LiYSn2 (I4/mmm)

LiYSn2 was derived from MgYSn2 (I4/mmm) by replacing Mg by Li.

We optimised the atoms and lattice with plane-wave r2SCAN in our DFT code, keeping the symmetry. For comparison we relaxed it with PBEsol (our DFT code).

Computing times, on virtual CPUs of a shared Intel Xeon server
Method | k-points | One run
r2SCAN (our DFT code) | 11×11×11 | 1.8 min on 1 CPU
PBEsol (our DFT code) | 11×11×11 | 73 s on 1 CPU
MS-PBEl (VASP) | 11×11×11 | not given
r2SCAN+D3(BJ)+SOC (our DFT code) | 11×11×11 | 2.4 min on 1 CPU
HSE06 (our DFT code) | 9×9×9 | 57 s on 6 CPUs
One run is the wall time to compute the 4-atom cell from scratch, at fixed geometry with those k-points, plus any analysis of its bands, orbitals and charges, which differs between methods.

The plasma energy is the unscreened one, from the bands' slopes on the Fermi surface, which was sampled on a fine grid of its own, and not on the k-mesh. It is not the plasmon's energy, which is shifted by transitions between bands. Among metals that have been measured, Drude fits to optical data mostly come within 10% of such values for simple and noble metals. They are up to about 40% lower for transition metals and their compounds, and lower still for strongly correlated ones. The mean over directions is a root mean square. The resistivity is only the part that phonons cause in a perfect, ordered crystal, by the Boltzmann equation with harmonic phonons and no thermal expansion. In tests, half of 74 compounds measured 1.1 to 2 times r2SCAN's value, or 1.2 to 2.1 times PBEsol's, in part from their defects. A quarter measured more, carbides often several times as much, and a few about a third less than was computed. The mean over directions is the inverse of the mean conductivity, and is near a polycrystal's value.

The crystal is tetragonal (I4/mmm). Its primitive cell in extended XYZ format, in Å:
4
Lattice="-2.3136 2.3136 4.4863 2.3136 -2.3136 4.4863 2.3136 2.3136 -4.4863" pbc="T T T"
Li 0 0 4.486
Y 0 0 0
Sn 0 2.314 2.243
Sn 2.314 0 2.243

Property | Method and value
Formation energy (eV/atom) | r2SCAN gives −0.553, PBEsol gives −0.568
Volume per atom (Å³) | r2SCAN gives 24.01, PBEsol gives 23.17
Resistivity from phonons at 300 K (mean over directions), in μΩ cm | PBEsol gives 29.9
Drude plasma energy (mean over directions), in eV | r2SCAN gives 4.50, PBEsol gives 4.28

It has no band gap in r2SCAN, and the states at the Fermi level are mainly Sn p and Y d. It has none in HSE06 either.

At 0 K, r2SCAN finds an imaginary vibration in a supercell of 256 atoms, which may only come from too few k-points, though PBEsol finds no imaginary vibration in a supercell of 256 atoms.